Relaxed structures: In3P2As

Films of In3P2As with (11-20) faces were cut to different thicknesses. Each has the bulk's composition, and bare surfaces. Indices refer to the conventional cell of the ordered crystal (P3m1). On the cubic axes of the simpler crystal in which P and As aren't told apart, (11-20) is of the type {110}. The in-plane lattice was held at the bulk's, and all atoms relaxed.

The (11-20) surface of In3P2As (P3m1), 4.3 Å film, relaxed in PBE (GPAW):
12
Lattice="10.43 0 0 0 7.3737 0 0 0 15.1287" pbc="T T F"
As 4.465 6.322 6.131
P 0.988 1.43 6.305
P 7.964 3.845 6.311
In 3.329 1.068 7.24
In 6.851 5.949 7.218
In 10.3 3.508 7.257
In 6.851 2.262 7.91
In 3.329 4.755 7.888
In 10.3 7.194 7.872
P 7.964 0.158 8.817
P 0.988 5.117 8.824
As 4.465 2.635 8.998

The (11-20) surface of In3P2As (P3m1), 6.4 Å film, relaxed in PBE (GPAW):
18
Lattice="10.43 0 0 0 7.3737 0 0 0 17.2574" pbc="T T F"
As 4.327 6.092 6.17
P 0.82 1.225 6.311
P 7.854 3.686 6.31
In 3.302 1.056 6.823
In 10.318 3.518 6.887
In 6.873 5.968 6.869
In 0.125 0.193 8.629
P 7.946 0.16 8.629
As 4.471 2.631 8.629
In 7.163 2.657 8.629
P 0.98 5.094 8.629
In 3.59 5.166 8.629
In 3.302 1.056 10.434
In 10.318 3.518 10.37
In 6.873 5.968 10.389
P 0.82 1.225 10.947
P 7.854 3.686 10.947
As 4.327 6.092 11.088

The (11-20) surface of In3P2As (P3m1), 8.5 Å film, relaxed in PBE (GPAW):
24
Lattice="10.43 0 0 0 7.3737 0 0 0 19.3861" pbc="T T F"
As 4.345 6.108 6.108
P 0.824 1.233 6.301
P 7.847 3.686 6.309
In 3.279 1.003 6.931
In 10.275 3.47 7.019
In 6.835 5.923 6.999
In 3.509 5.054 8.43
In 0.08 0.112 8.504
In 7.09 2.562 8.505
P 7.924 0.109 8.699
As 4.424 2.569 8.702
P 0.933 5.04 8.699
P 0.933 1.353 10.687
P 7.924 3.795 10.687
As 4.424 6.256 10.684
In 0.08 3.798 10.882
In 7.09 6.249 10.882
In 3.509 1.367 10.956
In 6.835 2.237 12.387
In 10.275 7.157 12.367
In 3.279 4.69 12.455
P 0.824 4.92 13.085
P 7.847 7.373 13.077
As 4.345 2.421 13.278
